Relaxed structures: MgAlB4

In MgAlB4, every Mg atom was replaced by Zn, Ag or Cd. Each began in the structure of MgAlB4, and the atoms and the lattice relaxed within its symmetry.

MgAlB4 (Immm), relaxed in PBEsol+D3 (GPAW):
{"group": "Immm", "cell": {"a": 3.026, "b": 5.229, "c": 6.604}, "sites": [["Al", "2c", 0, 0, 0.5], ["B", "8l", 0, 0.3334, 0.2505], ["Mg", "2a", 0, 0, 0]]}

ZnAlB4 (Immm), relaxed in PBEsol (our DFT code):
{"group": "Immm", "cell": {"a": 3.024, "b": 5.233, "c": 6.564}, "sites": [["Al", "2c", 0, 0, 0.5], ["B", "8l", 0, 0.3328, 0.248], ["Zn", "2a", 0, 0, 0]]}

ZnAlB4 (Immm), relaxed in PBEsol+D3 (GPAW):
{"group": "Immm", "cell": {"a": 3.011, "b": 5.213, "c": 6.525}, "sites": [["Al", "2c", 0, 0, 0.5], ["B", "8l", 0, 0.3328, 0.2477], ["Zn", "2a", 0, 0, 0]]}

AgAlB4 (Immm), relaxed in PBEsol (our DFT code):
{"group": "Immm", "cell": {"a": 3.061, "b": 5.271, "c": 6.949}, "sites": [["Ag", "2a", 0, 0, 0], ["Al", "2c", 0, 0, 0.5], ["B", "8l", 0, 0.3286, 0.2404]]}

AgAlB4 (Immm), relaxed in PBEsol+D3 (GPAW):
{"group": "Immm", "cell": {"a": 3.047, "b": 5.249, "c": 6.907}, "sites": [["Ag", "2a", 0, 0, 0], ["Al", "2c", 0, 0, 0.5], ["B", "8l", 0, 0.3285, 0.2396]]}

CdAlB4 (Immm), relaxed in PBEsol (our DFT code):
{"group": "Immm", "cell": {"a": 3.09, "b": 5.372, "c": 7.014}, "sites": [["Al", "2c", 0, 0, 0.5], ["B", "8l", 0, 0.3329, 0.2444], ["Cd", "2a", 0, 0, 0]]}

CdAlB4 (Immm), relaxed in PBEsol+D3 (GPAW):
{"group": "Immm", "cell": {"a": 3.076, "b": 5.35, "c": 6.965}, "sites": [["Al", "2c", 0, 0, 0.5], ["B", "8l", 0, 0.3329, 0.244], ["Cd", "2a", 0, 0, 0]]}

CdAlB4 (Immm), held on the lattice of MgAlB4, relaxed in r2SCAN (our DFT code):
{"group": "Immm", "cell": {"a": 3.041, "b": 5.251, "c": 6.67}, "sites": [["Al", "2c", 0, 0, 0.5], ["B", "8l", 0, 0.3331, 0.2439], ["Cd", "2a", 0, 0, 0]]}

CdAlB4 (Immm), held on the lattice of MgAlB4, relaxed in PBEsol (our DFT code):
{"group": "Immm", "cell": {"a": 3.04, "b": 5.249, "c": 6.649}, "sites": [["Al", "2c", 0, 0, 0.5], ["B", "8l", 0, 0.333, 0.2438], ["Cd", "2a", 0, 0, 0]]}

CdAlB4 (Immm), held on the lattice of MgAlB4, relaxed in PBEsol+D3 (GPAW):
{"group": "Immm", "cell": {"a": 3.026, "b": 5.229, "c": 6.604}, "sites": [["Al", "2c", 0, 0, 0.5], ["B", "8l", 0, 0.333, 0.2434], ["Cd", "2a", 0, 0, 0]]}
